Relaxed structures: Ta2ZrN3

Films of Ta2ZrN3 with (10-10) faces were cut to different thicknesses. Each has the bulk's composition, and bare surfaces. Indices refer to the conventional cell of the ordered crystal (P-62m). The in-plane lattice was held at the bulk's, and all atoms relaxed.

The (10-10) surface of Ta2ZrN3 (P-62m), 4.6 Å film, relaxed in PBE:
6
Lattice="5.286 0 0 0 2.9544 0 0 0 16.7121" pbc="T T F"
N 1.384 0 6.397
Ta 0.258 1.477 6.917
Zr 2.57 0 8.356
N 4.72 0 8.356
Ta 0.258 1.477 9.795
N 1.384 0 10.315

The (10-10) surface of Ta2ZrN3 (P-62m), 9.2 Å film, relaxed in PBE:
12
Lattice="5.286 0 0 0 2.9544 0 0 0 21.29" pbc="T T F"
N 1.386 0 6.413
Ta 0.271 1.477 6.963
Zr 2.61 0 8.319
N 4.744 0 8.374
Ta 5.274 1.477 9.902
N 1.573 0 10.186
N 4.216 0 11.104
Ta 2.631 1.477 11.388
N 2.101 0 12.916
Zr 5.253 0 12.971
Ta 2.914 1.477 14.327
N 4.029 0 14.877

The (10-10) surface of Ta2ZrN3 (P-62m), 13.7 Å film, relaxed in PBE:
18
Lattice="5.286 0 0 0 2.9544 0 0 0 25.8678" pbc="T T F"
N 1.413 0 6.423
Ta 0.292 1.477 6.968
Zr 2.612 0 8.341
N 4.75 0 8.359
Ta 5.269 1.477 9.898
N 1.569 0 10.203
N 4.195 0 11.081
Ta 2.632 1.477 11.411
N 2.126 0 12.934
Zr 5.273 0 12.934
Ta 2.632 1.477 14.457
N 4.195 0 14.787
N 1.569 0 15.665
Ta 5.269 1.477 15.97
Zr 2.612 0 17.527
N 4.75 0 17.509
Ta 0.292 1.477 18.9
N 1.413 0 19.445

The (10-10) surface of Ta2ZrN3 (P-62m), 18.3 Å film, relaxed in PBE:
24
Lattice="5.286 0 0 0 2.9544 0 0 0 30.4457" pbc="T T F"
N 1.411 0 6.42
Ta 0.29 1.477 6.965
Zr 2.614 0 8.335
N 4.752 0 8.359
Ta 5.273 1.477 9.895
N 1.575 0 10.2
N 4.2 0 11.08
Ta 2.637 1.477 11.407
N 2.133 0 12.932
Zr 5.278 0 12.935
Ta 2.633 1.477 14.459
N 4.207 0 14.788
N 1.564 0 15.658
Ta 5.276 1.477 15.987
Zr 2.635 0 17.511
N 4.776 0 17.514
Ta 5.28 1.477 19.038
N 1.557 0 19.365
N 4.218 0 20.246
Ta 2.63 1.477 20.551
N 2.109 0 22.087
Zr 5.257 0 22.11
Ta 2.933 1.477 23.48
N 4.054 0 24.025
